Relaxed structures from a DFT study of interstitial Ti in LaAlO3 (R-3c)

They can include metastable forms and reference structures, such as a clean host or a free molecule. Learned potentials proposed many of the starting structures, and made any amorphous part.

A periodic cell (Al40La40O120Ti, charge +1, atomic moments summing to 2.8 μB), relaxed in r2SCAN:
201
Lattice="-2.6844 -4.6495 13.1107 8.0532 7.7492 8.7405 -13.4219 1.5498 4.3702" pbc="T T T"
O 1.428 2.417 3.229
La -5.376 0.002 3.294
O -2.78 -0.026 3.342
La 0.018 0.009 3.291
O -1.251 2.18 3.282
Al -2.684 1.549 4.37
Al -8.053 1.55 4.376
O -2.569 3.12 5.418
La -0.019 3.09 5.449
O 2.779 3.125 5.398
La -2.677 -1.542 5.481
O -6.804 0.663 5.496
O -1.429 0.682 5.51
O -9.482 0.918 5.46
O -4.12 0.919 5.452
O 1.251 0.919 5.457
La -5.371 3.101 5.461
Al 2.644 4.619 6.485
Al -10.735 0.004 6.567
Al -5.375 0.004 6.556
Al 0.001 0.001 6.559
O 4.109 3.833 7.521
O -9.31 -0.668 7.617
O -3.938 -0.66 7.613
La -8.054 1.549 7.648
La -2.699 1.545 7.639
O -3.941 3.732 7.65
O -6.619 3.986 7.614
O -1.271 3.959 7.593
O -6.628 -0.911 7.657
O -1.258 -0.923 7.651
O -10.854 1.529 7.692
O -5.502 1.534 7.67
O -0.13 1.515 7.683
O -9.303 3.731 7.658
O 1.4 3.734 7.66
Al -8.061 -1.543 8.741
Al -2.688 -1.536 8.739
Al -10.739 3.1 8.74
Al -5.37 3.099 8.734
Al -0.061 3.066 8.713
Ti 4.026 5.424 8.74
O -4.117 -2.154 9.821
O -13.292 0.019 9.811
La -10.734 0.01 9.837
O -7.936 0.028 9.803
La -5.38 0.02 9.825
O -2.554 0.013 9.809
La -0.009 -0.014 9.833
O -1.457 2.443 9.809
O -6.801 2.466 9.821
La -8.046 4.647 9.815
La -2.68 4.646 9.826
O -5.235 4.652 9.804
O -0.024 4.66 9.822
O 1.241 7.1 9.832
O 6.653 7.114 9.819
O -1.425 -2.424 9.86
O -9.486 2.244 9.888
O -4.124 2.211 9.865
O 1.219 2.212 9.899
O -1.441 6.892 9.876
O 3.944 7.016 9.959
La 2.299 4.404 10.151
Al -5.374 -3.032 10.903
Al -8.05 1.549 10.926
Al -2.695 1.539 10.916
Al -5.31 6.162 10.9
Al -0.06 6.237 10.95
Al 5.408 6.23 10.994
O -3.904 -3.762 11.951
O -10.87 -1.566 12.045
O -5.484 -1.561 12.046
O -0.131 -1.564 12.04
La -13.4 -1.54 11.999
La -8.056 -1.532 12.013
La -2.675 -1.535 12.017
O -9.31 0.634 12.026
O -3.938 0.64 12.025
O 1.432 0.604 12.029
O -11.996 0.875 11.987
O -6.617 0.865 11.976
O -1.26 0.874 11.989
La -10.733 3.1 12.02
La -5.356 3.084 12.013
O -2.792 3.076 12.041
O -6.611 5.298 12.017
O 4.096 5.284 12.04
O -3.929 5.506 11.974
O -5.347 7.739 12.028
O -0.135 7.747 12.046
La -2.69 7.752 12.024
O -8.145 3.046 12.063
O 2.531 3.034 12.115
La -0.109 3.057 12.104
O -1.279 5.305 12.052
O 1.365 5.529 12.056
Al -10.741 0.001 13.112
Al -5.366 -0.001 13.108
Al 0.003 -0.014 13.11
Al -8.015 4.572 13.107
Al -2.698 4.655 13.119
Al 2.684 4.654 13.181
La -10.751 -3.084 14.208
La -5.373 -3.1 14.201
O -2.555 -3.065 14.167
O -7.962 -3.047 14.157
O -9.49 -0.866 14.244
O -4.111 -0.876 14.233
O -12.169 -0.641 14.195
O -6.797 -0.634 14.193
O -1.427 -0.626 14.199
La -8.051 1.531 14.207
La -2.707 1.538 14.22
La 2.687 1.537 14.2
O -10.623 1.561 14.174
O -5.238 1.566 14.175
O 0.13 1.569 14.169
O -6.789 3.756 14.235
O -1.434 3.761 14.237
O 3.94 3.77 14.244
O -9.484 3.983 14.214
O -4.118 4.015 14.193
O 1.249 4.026 14.23
O -7.888 6.187 14.22
La -5.353 6.207 14.203
O -2.578 6.219 14.19
La -0.018 6.204 14.218
O 2.816 6.221 14.194
O -4.098 8.439 14.257
Al -2.685 -1.551 15.291
Al -13.412 -1.539 15.304
Al -8.057 -1.549 15.294
Al -10.734 3.031 15.317
Al -5.368 3.097 15.296
Al -0.002 3.1 15.312
O -6.621 -2.244 16.332
O 1.428 2.429 16.345
O -9.307 -2.466 16.399
O -14.651 -2.443 16.41
O -11.983 -2.212 16.355
La -10.727 -0.019 16.395
O -8.171 -0.028 16.417
La -5.373 -0.011 16.384
O -2.815 -0.02 16.409
La -0.007 -0.008 16.368
O -6.621 2.174 16.388
O -1.253 2.175 16.394
O -9.306 2.411 16.362
O -3.936 2.438 16.357
La -8.056 4.647 16.387
O -5.506 4.634 16.409
O -0.143 4.629 16.427
O 5.238 4.63 16.421
La -2.686 4.651 16.399
La 2.682 4.661 16.391
O -3.941 6.834 16.401
O -6.615 7.083 16.365
Al 2.684 1.545 17.409
Al -16.047 -3.066 17.507
Al -8.046 1.543 17.479
Al -2.686 1.55 17.478
Al -5.368 6.199 17.482
O 1.272 0.915 18.549
O -7.911 3.12 18.533
O 2.838 3.165 18.475
La -13.409 -1.544 18.581
O -10.606 -1.534 18.551
O -12.169 0.66 18.607
O -6.798 0.668 18.604
O -1.44 0.666 18.596
O -9.479 0.911 18.563
O -4.113 0.914 18.559
La -5.368 3.096 18.561
O -2.548 3.115 18.552
La 0.003 3.102 18.573
O -4.118 5.31 18.604
O 1.253 5.339 18.598
O -6.801 5.574 18.567
O -1.433 5.574 18.572
Al -8.053 4.649 19.648
Al -10.732 -0.004 19.664
Al -5.372 -0.004 19.654
Al -2.686 4.651 19.665
La 3.068 1.796 20.439
La -8.038 1.544 20.743
O -0.166 1.562 20.741
O -9.303 3.723 20.731
O 1.43 3.766 20.747
O -6.62 3.987 20.723
O -1.265 3.992 20.725
O -10.87 1.528 20.767
O -5.477 1.53 20.77
La -2.701 1.541 20.757
O -3.937 3.733 20.767
Al -5.357 3.094 21.842
Al -0.039 3.177 21.853
O -9.42 2.22 22.905
O -6.776 2.443 22.909
La -7.945 4.691 22.855
O -5.262 4.673 22.919

A periodic cell (Al40La40O120Ti, charge +3, atomic moments summing to 1 μB), relaxed in r2SCAN:
201
Lattice="-2.6844 -4.6495 13.1107 8.0532 7.7492 8.7405 -13.4219 1.5498 4.3702" pbc="T T T"
O 1.436 2.425 3.236
La -5.395 0.026 3.323
O -2.867 -0.007 3.311
La 0.034 0.026 3.293
O -1.255 2.178 3.268
Al -8.062 1.565 4.382
Al -2.694 1.565 4.365
O -2.566 3.144 5.402
La -0.023 3.101 5.44
O 2.778 3.147 5.433
La -2.669 -1.528 5.489
O -6.791 0.672 5.479
O -1.433 0.694 5.491
O -9.472 0.917 5.477
O -4.119 0.941 5.463
O 1.256 0.931 5.462
La -5.365 3.118 5.465
Al 2.664 4.666 6.469
Al -10.735 0.023 6.579
Al -5.374 0.013 6.557
Al 0.001 0.008 6.551
O 4.323 4.021 7.381
O -6.639 -0.912 7.639
O -1.264 -0.893 7.648
O -9.329 -0.675 7.638
O -3.946 -0.659 7.615
La -2.707 1.544 7.63
La -8.058 1.553 7.65
O -3.919 3.717 7.649
O -6.605 3.994 7.577
O -1.233 3.957 7.55
O -10.845 1.544 7.697
O -5.507 1.535 7.681
O -0.098 1.521 7.676
O -9.29 3.748 7.675
O 1.479 3.752 7.75
O 2.737 6.067 7.77
Al -2.69 -1.528 8.737
Al -10.732 3.113 8.749
Al -5.365 3.108 8.723
Al -0.09 3.052 8.703
Al -8.06 -1.532 8.752
Ti 3.983 5.004 8.927
La -8.005 4.645 9.748
O -4.106 -2.167 9.819
O -13.31 0.039 9.804
La -10.735 0.014 9.842
O -7.928 0.044 9.79
La -5.383 0.015 9.821
O -2.581 0.017 9.81
La -0.042 -0.018 9.83
O -1.483 2.426 9.779
O -6.806 2.493 9.829
O -5.241 4.695 9.751
La -2.707 4.654 9.826
O -0.159 4.676 9.831
O 3.992 6.777 9.807
O -1.41 -2.385 9.86
O -4.137 2.234 9.883
O -9.49 2.252 9.897
O -1.47 6.943 9.903
O 1.245 7.024 9.851
O 6.652 7.219 9.864
O 1.174 2.224 9.957
La 2.012 4.434 10.315
Al -5.365 -3.029 10.908
Al -8.059 1.549 10.929
Al -2.701 1.536 10.906
Al -5.329 6.179 10.906
Al 2.603 1.484 11.001
Al -0.14 6.296 10.988
Al 5.428 6.276 10.971
O -3.922 -3.772 11.953
La -8.053 -1.558 12.012
O -5.464 -1.557 12.049
La -13.4 -1.526 12.002
La -2.678 -1.528 12.019
O -9.304 0.6 12.014
O 1.436 0.558 12.046
O -3.939 0.661 12.038
O -11.987 0.869 11.981
O -6.622 0.868 11.973
O -1.259 0.865 11.976
La -5.308 3.049 11.994
La -10.759 3.109 12.005
O -2.767 3.082 12.048
O -6.521 5.192 12.006
O 4.062 5.249 11.953
O -3.912 5.533 11.952
La -2.715 7.787 12.028
O -0.149 7.788 12.044
O -10.852 -1.602 12.091
O -0.151 -1.573 12.07
O -8.208 3.033 12.099
O 2.475 3.03 12.142
O -1.295 5.337 12.092
O 1.306 5.577 12.143
O -5.43 7.731 12.066
La -0.201 3.038 12.177
Al -7.874 4.532 13.039
Al -2.643 -4.595 13.136
Al -10.726 0.014 13.109
Al -5.367 0.004 13.105
Al -0.006 -0.021 13.124
Al -2.712 4.677 13.126
Al 2.679 4.664 13.219
O -9.509 4.516 14.044
O -7.726 6.339 14.047
O -2.537 -3.022 14.142
O -10.565 1.688 14.118
La -10.75 -3.086 14.207
O -7.94 -3.138 14.205
La -5.356 -3.041 14.213
O -9.474 -0.857 14.249
O -6.798 -0.671 14.178
O -12.139 -0.577 14.23
O -1.437 -0.591 14.217
La -8.023 1.481 14.211
La -2.73 1.536 14.249
O -5.279 1.571 14.177
O 0.116 1.591 14.163
La 2.68 1.558 14.234
O 3.94 3.79 14.249
O -4.148 4.015 14.165
La -5.28 6.231 14.209
O -2.612 6.231 14.207
La -0.04 6.222 14.243
O 2.851 6.239 14.18
O -4.114 -0.845 14.255
O -6.851 3.757 14.3
O -1.456 3.774 14.266
O 1.238 4.054 14.258
O -4.092 8.472 14.252
Al -8.053 -1.557 15.303
Al -13.414 -1.522 15.303
Al -2.676 -1.536 15.298
Al -5.379 3.107 15.303
Al -0.003 3.113 15.332
O -6.629 -2.213 16.348
O -3.922 2.437 16.327
O 1.452 2.446 16.325
O -9.273 2.514 16.256
O -14.677 -2.451 16.377
O -9.313 -2.443 16.402
O -11.999 -2.206 16.359
La -10.729 -0.042 16.405
O -8.166 0.007 16.401
La -5.372 0.01 16.405
La 0.003 0.003 16.366
O -6.598 2.184 16.422
O -1.237 2.167 16.419
O -5.483 4.648 16.414
O 5.258 4.643 16.417
La -8.05 4.683 16.399
La -2.701 4.667 16.413
La 2.69 4.674 16.403
O -3.96 6.869 16.403
O -6.644 7.089 16.356
O -2.798 -0.022 16.452
O -0.153 4.627 16.461
Al 2.681 1.565 17.431
Al -8.05 1.575 17.467
Al -2.692 1.567 17.493
Al -5.372 6.22 17.485
O -10.62 -1.517 18.544
O -9.51 0.948 18.511
O 1.207 0.978 18.494
O -7.946 3.146 18.517
O -2.576 3.149 18.526
La -0.011 3.139 18.546
O 2.823 3.16 18.509
La -13.415 -1.539 18.586
O -12.19 0.676 18.64
O -6.824 0.689 18.634
O -4.139 0.949 18.558
La -5.376 3.12 18.565
O -4.111 5.35 18.62
O 1.264 5.357 18.607
O -6.802 5.582 18.558
O -1.414 5.578 18.616
O -1.469 0.723 18.693
Al -10.734 0.011 19.65
Al -5.372 0.005 19.655
Al -2.687 4.646 19.675
Al -8.05 4.663 19.653
La 2.97 1.81 20.508
La -8.032 1.569 20.739
O -1.251 3.876 20.721
O -6.614 3.984 20.703
O -10.836 1.54 20.774
O -5.461 1.52 20.808
La -2.729 1.559 20.758
O -9.292 3.743 20.758
O -3.936 3.725 20.765
O 1.434 3.764 20.758
Al -5.37 3.118 21.847
Al 0.006 3.087 21.862
O -6.808 2.497 22.918
La -7.967 4.712 22.873
O -5.252 4.722 22.888
O -9.475 2.246 22.976

A periodic cell (Al16La16O48Ti, charge +4), relaxed in r2SCAN:
81
Lattice="-5.3688 3.0997 8.7405 -5.3688 -3.0997 -8.7405 0 -6.1993 8.7405" pbc="T T T"
La -5.329 -3.107 -5.48
Al -5.365 -6.167 -4.377
O -4.119 -2.116 -3.476
O -5.313 -4.565 -3.358
O -6.793 -2.334 -3.199
Al -5.341 -3.04 -2.261
O -3.84 -3.763 -1.333
La -5.475 -6.128 -1.232
La -8.042 -1.635 -1.193
La -2.59 -1.397 -1.201
O -5.28 -1.573 -1.112
O -6.575 -3.945 -1.044
Ti -2.613 -4.415 -0.123
Al -5.183 -0.042 -0.092
O -5.007 -7.452 0.908
O -2.466 -2.922 0.949
Al -3.529 -6.36 1.141
O -4.357 -4.913 1.101
O -8.054 -3.096 1.063
La -5.447 -2.951 1.102
O -6.627 -0.875 1.058
O -9.385 -0.815 1.148
O -3.978 -0.77 1.097
O -1.295 -0.476 1.132
O -6.954 -5.494 1.237
Al -8.066 -1.668 2.236
Al -2.622 -1.466 2.171
Al -5.597 -6.072 2.279
O -3.761 -6.755 2.917
O -3.965 -2.442 3.204
O -1.259 -2.262 3.189
O -6.554 -7.194 3.272
La -8.128 -4.641 3.328
O -9.343 -2.435 3.299
O -6.68 -2.332 3.265
O -8.043 -0.062 3.272
La -5.239 -0.01 3.338
La -2.644 -4.492 3.407
O -2.742 -0.034 3.36
O -5.551 -4.712 3.471
Al -8.013 -7.721 4.345
Al -5.383 -3.084 4.394
O -7.922 -6.102 5.337
La -8.018 -1.504 5.338
O -2.585 -6.124 5.354
O -1.404 -3.703 5.445
O -5.25 -1.461 5.354
La -2.672 -1.496 5.439
O -4.091 0.968 5.438
La -5.377 -6.184 5.471
O -4.071 -3.872 5.507
O -9.462 -3.877 5.562
O -6.801 -3.634 5.644
O -6.808 0.714 5.567
Al -2.643 -4.609 6.529
Al -5.316 0.024 6.518
Al -8.067 -4.672 6.583
O -3.892 -0.711 7.525
O -9.248 -5.692 7.591
O -3.886 -5.486 7.605
O -6.584 -5.441 7.596
O -1.202 -5.345 7.561
La -5.256 -3.158 7.607
O -6.507 -1.017 7.619
O -2.71 -3.11 7.694
O -5.459 1.468 7.741
O -8.361 -3.27 8.056
Al -10.651 -6.164 8.696
Al -2.713 -1.542 8.746
O -4.297 -2.184 9.733
La -7.653 -5.257 9.791
O -5.284 -4.662 9.75
La -2.7 -4.632 9.832
La -5.272 0.081 9.843
O -7.154 -2.54 10.059
Al -5.388 -3.127 10.947
O -3.872 -3.796 11.892
O -6.499 -4.097 12.068
O -5.452 -1.586 12.064
Al -7.98 -4.616 13.041
La -5.326 -3.081 14.177

A periodic cell (Al40La40O120Ti, charge +4), relaxed in r2SCAN:
201
Lattice="-2.6844 -4.6495 13.1107 8.0532 7.7492 8.7405 -13.4219 1.5498 4.3702" pbc="T T T"
O 1.404 2.394 3.237
La -5.358 0.004 3.263
O -2.819 -0.039 3.326
La -0.037 0.003 3.259
O -1.275 2.154 3.255
Al -8.06 1.555 4.366
Al -2.693 1.561 4.364
La -2.7 -1.535 5.45
O -9.52 0.927 5.407
La -5.358 3.125 5.446
O -2.533 3.171 5.389
O -6.833 0.666 5.54
O -1.456 0.709 5.515
O 1.233 0.879 5.451
O -4.127 0.966 5.459
La -0.013 3.072 5.452
O 2.754 3.052 5.459
Al -10.779 0.038 6.518
Al -5.339 0.017 6.525
Al -0.062 0.016 6.577
Al 2.666 4.471 6.625
O -9.265 -0.642 7.48
O -6.551 -1.033 7.629
O -3.942 -0.673 7.586
La -2.686 1.556 7.643
La -8.054 1.707 7.59
O -3.967 3.712 7.608
O -9.338 3.786 7.643
O -6.649 3.918 7.614
O -1.274 3.957 7.619
O -1.299 -0.894 7.687
O -10.836 1.534 7.672
O -5.524 1.481 7.722
O -0.143 1.525 7.688
O 1.39 3.703 7.671
O 4.077 3.892 7.664
O 2.614 6.116 7.651
La 5.456 6.116 7.732
Ti -8.021 -1.333 8.637
Al -2.74 -1.547 8.743
Al -10.754 3.099 8.738
Al -5.364 3.094 8.744
Al -0.017 3.081 8.752
O 1.224 7.151 9.706
O -4.29 -2.202 9.762
O -13.387 0.031 9.82
O -2.636 0.004 9.825
La -0.039 0.012 9.846
O -7.842 0.101 9.769
O -9.458 2.243 9.849
O -1.423 2.447 9.848
La -8.035 4.623 9.849
La -2.688 4.641 9.831
O -5.227 4.672 9.774
O 0.112 4.673 9.793
O 6.588 7.121 9.802
O -1.51 -2.431 9.9
La -5.273 0.084 9.877
La -10.907 0.189 9.857
O 1.25 2.226 9.878
O -4.089 2.253 9.872
O -6.768 2.484 9.881
La 2.684 4.626 9.865
O -1.445 6.871 9.89
O 3.893 6.851 9.918
Al 2.661 1.541 10.94
Al -2.683 1.556 10.943
Al -5.345 6.178 10.912
Al -0.005 6.198 10.885
Al 5.348 6.188 10.941
Al -8.058 1.593 10.952
O -3.903 -3.779 11.929
O -5.535 -1.592 12.037
La -2.698 -1.555 12.033
O -9.364 0.621 11.98
O -3.977 0.648 12.019
O 1.402 0.601 11.993
O -1.284 0.846 11.989
O -12.042 0.874 11.996
O -6.661 0.858 12.011
La -5.365 3.107 12.039
La -0.018 3.081 12.015
O 4.112 5.236 12.032
O -6.646 5.276 12.007
O -1.25 5.283 12.041
O -3.944 5.488 11.967
O 1.424 5.529 11.964
La -2.704 7.734 11.998
O -0.096 7.722 12.03
O -0.173 -1.597 12.087
La -13.539 -1.502 12.062
La -10.755 3.07 12.069
O -8.2 3.056 12.089
O -2.785 3.062 12.087
O 2.494 3.065 12.107
O -5.477 7.702 12.066
O -10.991 -1.611 12.186
La -8.038 -1.418 12.177
Al -2.687 -4.646 13.103
Al -10.793 0.004 13.137
Al -5.372 0.007 13.126
Al -0.01 -0.003 13.095
Al -8.068 4.621 13.132
Al -2.694 4.646 13.106
Al 2.669 4.654 13.129
O -7.962 -3.066 14.116
O -2.577 -3.068 14.145
O 0.142 1.599 14.119
La -0.019 6.227 14.057
O 2.814 6.252 14.132
La -5.374 -3.104 14.21
O -4.113 -0.871 14.224
O -12.221 -0.569 14.248
O -6.799 -0.631 14.219
O -1.421 -0.621 14.237
La -2.693 1.537 14.204
La 2.688 1.509 14.17
O -10.61 1.582 14.159
La -8.073 1.573 14.241
O -5.241 1.57 14.186
O -6.8 3.775 14.236
O -4.128 4.012 14.197
O -7.935 6.218 14.166
La -5.39 6.203 14.202
O -2.612 6.237 14.16
La -10.77 -3.089 14.265
O -9.499 -0.857 14.255
O -1.446 3.815 14.321
O 3.887 3.758 14.273
O -9.483 4.013 14.261
O 1.199 4.102 14.338
O -4.16 8.441 14.267
Al -8.063 -1.552 15.317
Al -2.709 -1.561 15.295
Al -13.443 -1.543 15.304
Al -0.04 3.041 15.318
Al -5.391 3.089 15.292
O -11.98 -2.225 16.326
O -6.633 -2.246 16.332
La 0.006 -0.134 16.297
O -1.218 2.025 16.347
La -2.848 4.677 16.275
O -6.619 7.078 16.322
O -14.66 -2.502 16.396
O -9.306 -2.476 16.403
La -10.747 0.003 16.381
O -8.169 -0.029 16.422
La -5.375 -0.006 16.379
O -6.643 2.191 16.381
O 1.447 2.34 16.363
O -9.341 2.408 16.375
O -3.928 2.435 16.377
La -8.064 4.642 16.394
O -5.49 4.635 16.412
La 2.77 4.551 16.352
O 5.246 4.619 16.427
O -3.935 6.859 16.44
O -2.852 -0.061 16.458
O -0.367 4.478 16.8
Al -2.641 1.537 17.449
Al 2.844 1.453 17.413
Al -8.058 1.539 17.474
Al -5.425 6.207 17.496
O -2.316 3.346 18.428
La -13.448 -1.56 18.536
O -10.633 -1.534 18.546
La 0.373 2.444 18.549
O 2.765 3.047 18.527
O -7.942 3.11 18.533
O -6.884 5.579 18.525
O 1.43 0.61 18.563
O -12.153 0.689 18.59
O -6.75 0.701 18.586
O -1.355 0.666 18.611
O -9.445 0.873 18.563
O -4.021 1.018 18.635
La -5.441 3.072 18.561
Al -0.88 4.479 18.643
O -1.715 5.931 18.608
O -4.276 5.296 18.686
O 0.868 5.151 18.797
Al -10.718 0.009 19.641
Al -8.046 4.634 19.649
Al -5.351 0.005 19.665
Al 2.652 4.594 19.71
Al -2.953 4.755 19.777
O -1.113 4.093 20.433
O -10.78 1.511 20.737
La -8.012 1.505 20.749
O -6.594 3.969 20.69
O -5.511 1.498 20.812
La -2.675 1.483 20.77
O -3.897 3.618 20.768
O 1.525 3.606 20.815
O -9.266 3.737 20.758
Al 0.046 3.087 21.821
Al -5.365 3.085 21.85
O -5.247 4.695 22.88
O -9.405 2.217 22.956
O -6.776 2.479 22.951
La -8.037 4.621 22.963

A periodic cell (Al16La16O48Ti, charge +2), relaxed in r2SCAN:
81
Lattice="-5.3688 3.0997 8.7405 -5.3688 -3.0997 -8.7405 0 -6.1993 8.7405" pbc="T T T"
La -5.371 -3.726 -5.884
Ti -5.354 -1.633 -4.387
O -5.336 -4.575 -3.454
O -6.719 -2.25 -3.19
O -4.007 -2.214 -3.169
Al -5.367 -3.18 -2.112
O -6.709 -4.031 -1.191
O -4.025 -3.994 -1.166
La -5.37 -6.239 -1.09
La -8.054 -1.578 -1.082
La -2.672 -1.57 -1.089
O -5.397 -1.67 -0.941
Al -8.022 -4.687 -0.006
Al -5.364 -0.044 0.077
O -2.697 -3.058 0.938
O -5.319 -7.732 0.972
O -7.953 -3.064 0.955
O -9.326 -0.803 1.001
O -1.419 -0.756 1.015
O -6.708 -5.411 1.136
La -5.363 -3.141 1.099
O -4.024 -5.357 1.17
O -6.685 -0.696 1.202
O -4.048 -0.741 1.179
Al -5.364 -6.189 2.122
Al -7.974 -1.62 2.156
Al -2.752 -1.623 2.156
O -9.369 -2.558 3.15
O -6.703 -7.122 3.197
O -4.007 -7.056 3.224
O -4.025 -2.474 3.199
O -1.365 -2.533 3.168
O -6.706 -2.421 3.239
La -8.037 -4.693 3.27
La -2.688 -4.683 3.276
La -5.358 -0.029 3.273
O -5.408 -4.75 3.406
O -8.124 -0.139 3.384
O -2.677 -0.148 3.394
Al -5.364 -3.067 4.343
Al -7.964 1.522 4.365
Al -2.753 1.523 4.366
O -8.024 -6.112 5.332
O -2.633 -6.12 5.338
O -5.315 -1.468 5.323
La -2.671 -1.584 5.448
O -9.395 -3.808 5.511
O -4 -3.77 5.537
O -1.336 -3.772 5.537
La -8.06 -1.571 5.45
O -6.711 0.798 5.493
O -4.011 0.851 5.529
O -6.723 -3.727 5.572
La -5.368 -5.701 5.816
Al -5.363 -0.025 6.523
Al -8.115 -4.646 6.569
Al -2.617 -4.648 6.567
O -9.414 -5.553 7.534
O -1.311 -5.498 7.565
O -6.702 -0.921 7.573
O -4.029 -0.868 7.611
O -6.764 -5.495 7.696
O -3.957 -5.532 7.681
La -5.359 -3.044 7.721
O -5.409 1.431 7.711
O -8.112 -3.217 7.787
O -2.703 -3.209 7.779
Al -8.078 -1.589 8.732
O -5.326 -4.581 9.723
La -5.373 -0.143 9.726
La -8.04 -4.698 9.818
La -2.687 -4.699 9.811
O -6.7 -2.279 9.873
O -4.029 -2.237 9.903
Al -5.364 -3.147 10.939
O -6.712 -4.03 11.925
O -4.008 -3.991 11.949
O -5.4 -1.718 12.169
Al -5.367 -0.104 13.13
La -5.364 -3.142 14.199
Al -5.365 -3.124 17.381

A periodic cell (Al16La16O48Ti, atomic moments summing to 1.8 μB), relaxed in r2SCAN:
81
Lattice="-5.3688 3.0997 8.7405 -5.3688 -3.0997 -8.7405 0 -6.1993 8.7405" pbc="T T T"
La -5.297 -3.134 -5.447
Al -8.047 -1.544 -4.33
O -4.11 -2.272 -3.375
O -5.435 -4.619 -3.337
O -6.8 -2.299 -3.146
Al -5.375 -3.089 -2.194
O -3.958 -3.869 -1.223
La -5.36 -6.199 -1.101
O -5.306 -1.587 -1.061
La -2.674 -1.552 -1.108
La -8.041 -1.545 -1.108
O -6.612 -3.9 -1.025
Al -8.013 -4.588 -0.019
Al -2.734 -4.613 0.011
Al -5.392 -0.052 -0.022
Al -10.669 -0.028 -0.05
O -5.285 -7.719 1.026
O -4.118 -5.344 1.013
O -8.098 -3.053 1.019
O -1.35 -0.851 0.987
O -6.792 -0.741 0.983
La -5.361 -3.097 1.069
O -2.777 -3.078 1.054
O -6.768 -5.403 1.201
O -9.447 -0.772 1.185
O -4.094 -0.773 1.201
Al -5.309 -6.16 2.186
Al -8.028 -1.553 2.153
Al -2.68 -1.609 2.187
O -3.9 -6.964 3.141
O -1.245 -2.371 3.142
O -6.602 -2.344 3.105
La -8.054 -4.667 3.235
La -5.346 0.017 3.242
O -5.286 -4.674 3.305
La -2.676 -4.645 3.264
O -9.293 -2.37 3.334
O -3.925 -2.375 3.339
O -7.968 -0.023 3.297
O -6.567 -7.01 3.388
O -2.592 -0.081 3.369
Al -5.356 -3.097 4.291
O -6.837 -3.831 5.312
O -5.444 -1.46 5.331
O -8.118 -6.167 5.398
O -2.731 -6.158 5.386
O -1.423 -3.839 5.35
La -8.105 -1.506 5.405
O -4.109 0.834 5.363
La -5.349 -6.175 5.465
O -4.108 -3.851 5.534
La -2.69 -1.559 5.458
O -9.507 -3.877 5.557
O -6.79 0.832 5.556
Al -8.097 -4.679 6.515
Al -2.642 -4.664 6.481
Al -5.357 0.069 6.513
La -5.758 -2.864 7.3
O -6.636 -5.434 7.499
O -1.229 -5.446 7.52
O -3.943 -0.768 7.499
O -3.926 -5.572 7.63
O -2.529 -3.077 7.605
O -5.256 1.536 7.648
O -9.285 -5.497 7.689
O -8.12 -3.121 7.674
O -6.686 -0.69 7.713
Ti -4.018 -3.872 8.72
O -5.508 -4.664 9.838
La -8.047 -4.643 9.803
O -4.108 -2.17 9.811
La -5.36 0.009 9.808
O -6.806 -2.296 9.92
La -2.276 -4.874 10.141
Al -5.394 -3.078 10.961
O -3.929 -3.89 11.909
O -6.615 -3.9 12.09
O -5.307 -1.582 12.055
Al -8.037 -4.627 13.09
Al -5.369 -0.014 13.09
La -5.361 -3.095 14.179
